BaSrYFeO6 (F-43m)

BaSrYFeO6 was built from Ba2LaFeO6 (Fm-3m) by replacing 50% of the Ba by Sr in an ordered pattern, then replacing La by Y.

VASP relaxed the cell in PBEsol, with PBE PAW potentials (O, Fe, Sr_sv, Y_sv, Ba_sv_GW), a 520 eV cutoff, Gaussian smearing of 0.1 eV. That geometry also served for the hybrid HSE06 (VASP). A copy was also relaxed with the machine-learned potential MACE-MPA-0 and r2SCAN (VASP).

Computing times, on virtual CPUs of a shared Intel Xeon server
Method | k-points | One run
PBEsol (VASP) | 7×7×7 | not given
r2SCAN (VASP) | 7×7×7 | not given
HSE06 (VASP) | 6×6×6 | not given
MACE-MPA-0 | n/a | under 1 s on 1 CPU
PBEsol+DMFT (w2dynamics) | 10×10×10 | 9.1 min on 8 CPUs
One run is the wall time to compute the 10-atom cell from scratch, at fixed geometry with those k-points, plus any analysis of its bands, orbitals and charges, which differs between methods. HSE06 (VASP) takes its exact exchange from every second k-point along each axis. DMFT's k-points and times are for primitive cells, which can have fewer atoms, and one run covers its bands and all the iterations of its loop.

The spins were started parallel, and another order may lie lower.

Cubic, F-43m (No. 216), with a = 8.068 Å
O 24f (0, 0, 0.271)
Fe 4b (0, 0, 1/2)
Sr 4d (1/4, 1/4, 3/4)
Ba 4c (1/4, 1/4, 1/4)
Y 4a (0, 0, 0)

Y has 6 O at 2.18 Å; Fe has 6 O at 1.85 Å.

At 0 K, MACE-MPA-0 finds it unstable, with imaginary vibration at the zone centre (down to 90i cm⁻¹).

Property | Method and value
Band gap (eV) | PBEsol gives 0.20, HSE06 gives 1.99, r2SCAN gives 0.76
Formation energy (eV/atom) | PBEsol gives −2.581, r2SCAN gives −2.750
Spin moment per atom (μB) | PBEsol gives 0.30, HSE06 gives 0.30, r2SCAN gives 0.30
Volume per atom (Å³) | PBEsol gives 13.13, MACE-MPA-0 gives 14.10, r2SCAN gives 13.38
Bulk modulus (GPa) | MACE-MPA-0 gives 110
Harmonic-mean electron mass (m_e) | r2SCAN gives 1.024

The PBEsol gap is so narrow that the bands may be crossed or inverted. Dynamical mean-field theory (PBEsol+DMFT in w2dynamics; U = 7.2 eV and J = 0.82 eV on Fe d; a static U of 8 eV on O p) describes the paramagnet at 600 K. Such results depend on U and J, and a gap is typically 0.6 eV off. The paramagnet is an insulator, whose states are 13% Fe d just below the gap and 85% just above. It has a gap of about 1.7 eV and unscreened d moments of up to 2.9 μB.